Relaxed structures: LaY3Te4

One point defect at a time was put into LaY3Te4: La-on-Y antisite (site 1 of 2); Y vacancy (site 2 of 2); La vacancy. The perfect cell has 32 atoms. Its lattice was held, and the atoms relaxed.

LaY3Te4 (Cmmm), relaxed in r2SCAN:
{"group": "Cmmm", "cell": {"a": 8.862, "b": 12.497, "c": 4.408}, "sites": [["La", "2a", 0, 0, 0], ["Te", "4h", 0.2388, 0.5, 0.5], ["Te", "4i", 0, 0.2556, 0], ["Y", "2b", 0, 0.5, 0], ["Y", "4f", 0.25, 0.25, 0.5]]}

LaY3Te4 (Cmmm), relaxed in PBEsol:
{"group": "Cmmm", "cell": {"a": 8.729, "b": 12.317, "c": 4.346}, "sites": [["La", "2a", 0, 0, 0], ["Te", "4h", 0.2392, 0.5, 0.5], ["Te", "4i", 0, 0.2554, 0], ["Y", "2b", 0, 0.5, 0], ["Y", "4f", 0.25, 0.25, 0.5]]}

A neutral La-on-Y antisite (site 1 of 2) in LaY3Te4 (Cmmm), 32-atom cell, relaxed in r2SCAN:
{"group": "Immm", "cell": {"a": 8.862, "b": 12.497, "c": 17.631}, "sites": [["La", "2a", 0, 0, 0], ["La", "2b", 0, 0.5, 0.5], ["La", "2c", 0, 0, 0.5], ["La", "4i", 0, 0, 0.2564], ["Te", "4g", 0, 0.2554, 0], ["Te", "4h", 0, 0.2498, 0.5], ["Te", "8l", 0, 0.2556, 0.2476], ["Te", "8m", 0.2349, 0.5, 0.1241], ["Te", "8m", 0.2482, 0.5, 0.3708], ["Y", "2d", 0, 0.5, 0], ["Y", "4j", 0, 0.5, 0.2522], ["Y", "16o", 0.2441, 0.2502, 0.3758]]}

A neutral La-on-Y antisite (site 1 of 2) in LaY3Te4 (Cmmm), 32-atom cell, relaxed in PBEsol:
{"group": "Immm", "cell": {"a": 8.729, "b": 12.317, "c": 17.385}, "sites": [["La", "2a", 0, 0, 0], ["La", "2b", 0, 0.5, 0.5], ["La", "2c", 0, 0, 0.5], ["La", "4i", 0, 0, 0.2559], ["Te", "4g", 0, 0.2553, 0], ["Te", "4h", 0, 0.2499, 0.5], ["Te", "8l", 0, 0.2553, 0.248], ["Te", "8m", 0.2356, 0.5, 0.124], ["Te", "8m", 0.2482, 0.5, 0.371], ["Y", "2d", 0, 0.5, 0], ["Y", "4j", 0, 0.5, 0.2517], ["Y", "16o", 0.2457, 0.2503, 0.3754]]}

A neutral Y vacancy (site 2 of 2) in LaY3Te4 (Cmmm), 32-atom cell, relaxed in r2SCAN:
{"group": "C2/m", "cell": {"a": 15.321, "b": 17.631, "c": 8.862, "beta": 125.34}, "sites": [["La", "8j", 0.2497, 0.3744, 0.9982], ["Te", "4i", 0.2478, 0.5, 0.7369], ["Te", "4i", 0.2499, 0.5, 0.2604], ["Te", "8j", 0.0053, 0.375, 0.2546], ["Te", "8j", 0.0055, 0.1245, 0.2566], ["Te", "8j", 0.2498, 0.2505, 0.261], ["Y", "2a", 0, 0, 0], ["Y", "2b", 0, 0.5, 0], ["Y", "2c", 0, 0, 0.5], ["Y", "4g", 0, 0.2478, 0], ["Y", "4h", 0, 0.2509, 0.5], ["Y", "8j", 0.2498, 0.3747, 0.5011]]}

A neutral Y vacancy (site 2 of 2) in LaY3Te4 (Cmmm), 32-atom cell, relaxed in PBEsol:
{"group": "C2/m", "cell": {"a": 15.097, "b": 17.385, "c": 8.729, "beta": 125.32}, "sites": [["La", "8j", 0.2498, 0.3746, 0.0009], ["Te", "4i", 0.2455, 0.5, 0.2561], ["Te", "4i", 0.25, 0, 0.2603], ["Te", "8j", 0.0052, 0.1249, 0.2552], ["Te", "8j", 0.0052, 0.3768, 0.252], ["Te", "8j", 0.2496, 0.2503, 0.739], ["Y", "2a", 0, 0, 0], ["Y", "2c", 0, 0, 0.5], ["Y", "2d", 0, 0.5, 0.5], ["Y", "4g", 0, 0.2503, 0], ["Y", "4h", 0, 0.2502, 0.5], ["Y", "8j", 0.2499, 0.1253, 0.5005]]}

A neutral La vacancy in LaY3Te4 (Cmmm), 32-atom cell, relaxed in r2SCAN:
{"group": "Immm", "cell": {"a": 8.862, "b": 12.497, "c": 17.631}, "sites": [["La", "2c", 0, 0, 0.5], ["La", "4i", 0, 0, 0.2496], ["Te", "4g", 0, 0.2471, 0], ["Te", "4h", 0, 0.2555, 0.5], ["Te", "8l", 0, 0.2559, 0.2508], ["Te", "8m", 0.2375, 0.5, 0.1256], ["Te", "8m", 0.248, 0.5, 0.3798], ["Y", "2b", 0, 0.5, 0.5], ["Y", "2d", 0, 0.5, 0], ["Y", "4j", 0, 0.5, 0.2531], ["Y", "16o", 0.2483, 0.2498, 0.1258]]}

A neutral La vacancy in LaY3Te4 (Cmmm), 32-atom cell, relaxed in PBEsol:
{"group": "Immm", "cell": {"a": 8.729, "b": 12.317, "c": 17.385}, "sites": [["La", "2c", 0, 0, 0.5], ["La", "4i", 0, 0, 0.2499], ["Te", "4g", 0, 0.2449, 0], ["Te", "4h", 0, 0.2552, 0.5], ["Te", "8l", 0, 0.2557, 0.2503], ["Te", "8m", 0.2365, 0.5, 0.1263], ["Te", "8m", 0.2473, 0, 0.1182], ["Y", "2b", 0, 0.5, 0.5], ["Y", "2d", 0, 0.5, 0], ["Y", "4j", 0, 0.5, 0.2561], ["Y", "16o", 0.2495, 0.2498, 0.1253]]}
